Relaxed structures: NaTiO2

One point defect at a time was put into NaTiO2: Ti-on-Na antisite; Ti vacancy; Na-on-Ti antisite. The perfect cell has 28 atoms. Its lattice was held, and the atoms relaxed.

NaTiO2 (R-3m), spin-polarized, relaxed in PBE (VASP):
{"group": "R-3m", "cell": {"a": 3.009, "c": 16.571}, "sites": [["Na", "3a", 0, 0, 0], ["O", "6c", 0, 0, 0.236], ["Ti", "3b", 0, 0, 0.5]]}

A neutral Ti-on-Na antisite in NaTiO2 (R-3m), 28-atom cell, spin-polarized, relaxed in PBE (VASP):
{"group": "R3", "cell": {"a": 7.961, "c": 16.571}, "sites": [["Na", "9b", 0.0439, 0.8126, 0.6689], ["Na", "9b", 0.1428, 0.4364, 0.0019], ["O", "3a", 0, 0, 0.2325], ["O", "3a", 0, 0, 0.7631], ["O", "9b", 0.0479, 0.8024, 0.9114], ["O", "9b", 0.0493, 0.8109, 0.4319], ["O", "9b", 0.1423, 0.427, 0.2338], ["O", "9b", 0.1472, 0.4397, 0.7599], ["Ti", "3a", 0, 0, 0.5009], ["Ti", "3a", 0, 0, 0.97], ["Ti", "9b", 0.0377, 0.8005, 0.1653], ["Ti", "9b", 0.1483, 0.4358, 0.5039]]}

A neutral Ti vacancy in NaTiO2 (R-3m), 28-atom cell, spin-polarized, relaxed in PBE (VASP):
{"group": "R-3", "cell": {"a": 7.961, "c": 16.571}, "sites": [["Na", "3b", 0, 0, 0.5], ["Na", "18f", 0.0537, 0.823, 0.1627], ["O", "6c", 0, 0, 0.2712], ["O", "18f", 0.0422, 0.8053, 0.4001], ["O", "18f", 0.0537, 0.7861, 0.9294], ["Ti", "18f", 0.0552, 0.8023, 0.6672]]}

A neutral Na-on-Ti antisite in NaTiO2 (R-3m), 28-atom cell, spin-polarized, relaxed in PBE (VASP):
{"group": "R-3", "cell": {"a": 7.961, "c": 16.571}, "sites": [["Na", "3a", 0, 0, 0], ["Na", "3b", 0, 0, 0.5], ["Na", "18f", 0.0521, 0.8179, 0.1641], ["O", "6c", 0, 0, 0.2698], ["O", "18f", 0.043, 0.8076, 0.4019], ["O", "18f", 0.0527, 0.7888, 0.9299], ["Ti", "18f", 0.0439, 0.8003, 0.6656]]}
